Relaxed structures: ZnSnPAs

A uniaxial stress strained ZnSnPAs along [001]. Positive strain is tensile. Indices refer to the conventional cell of the ordered crystal (I212121). On the tetragonal axes of the simpler crystal in which Zn and Sn aren't told apart, [001] is of the type <001>. The atoms and the rest of the lattice relaxed, so that the only stress is the imposed one.

ZnSnPAs (I212121), -1.5% uniaxial strain along [001], relaxed in PBEsol (GPAW):
{"group": "I2_12_12_1", "cell": {"a": 5.74, "b": 5.767, "c": 11.345}, "sites": [["As", "4a", 0.2183, 0.5, 0.25], ["P", "4b", 0.25, 0.018, 0.5], ["Sn", "4c", 0, 0.25, 0.8761], ["Zn", "4c", 0, 0.25, 0.3843]]}

ZnSnPAs (I212121), -0.75% uniaxial strain along [001], relaxed in PBEsol (GPAW):
{"group": "I2_12_12_1", "cell": {"a": 5.725, "b": 5.753, "c": 11.431}, "sites": [["As", "4a", 0.218, 0.5, 0.25], ["P", "4b", 0.25, 0.0181, 0.5], ["Sn", "4c", 0, 0.25, 0.8761], ["Zn", "4c", 0, 0.25, 0.3843]]}

ZnSnPAs (I212121), +0.75% uniaxial strain along [001], relaxed in PBEsol (GPAW):
{"group": "I2_12_12_1", "cell": {"a": 5.695, "b": 5.724, "c": 11.604}, "sites": [["As", "4a", 0.2174, 0.5, 0.25], ["P", "4b", 0.25, 0.0183, 0.5], ["Sn", "4c", 0, 0.25, 0.8761], ["Zn", "4c", 0, 0.25, 0.3842]]}

ZnSnPAs (I212121), +1.5% uniaxial strain along [001], relaxed in PBEsol (GPAW):
{"group": "I2_12_12_1", "cell": {"a": 5.681, "b": 5.71, "c": 11.69}, "sites": [["As", "4a", 0.2171, 0.5, 0.25], ["P", "4b", 0.25, 0.0184, 0.5], ["Sn", "4c", 0, 0.25, 0.8762], ["Zn", "4c", 0, 0.25, 0.3842]]}

ZnSnPAs (I212121), +1.5% uniaxial strain along [001], other dimensions held, relaxed in PBEsol (GPAW):
{"group": "I2_12_12_1", "cell": {"a": 5.71, "b": 5.738, "c": 11.69}, "sites": [["As", "4a", 0.2178, 0.5, 0.25], ["P", "4b", 0.25, 0.0181, 0.5], ["Sn", "4c", 0, 0.25, 0.8762], ["Zn", "4c", 0, 0.25, 0.3841]]}
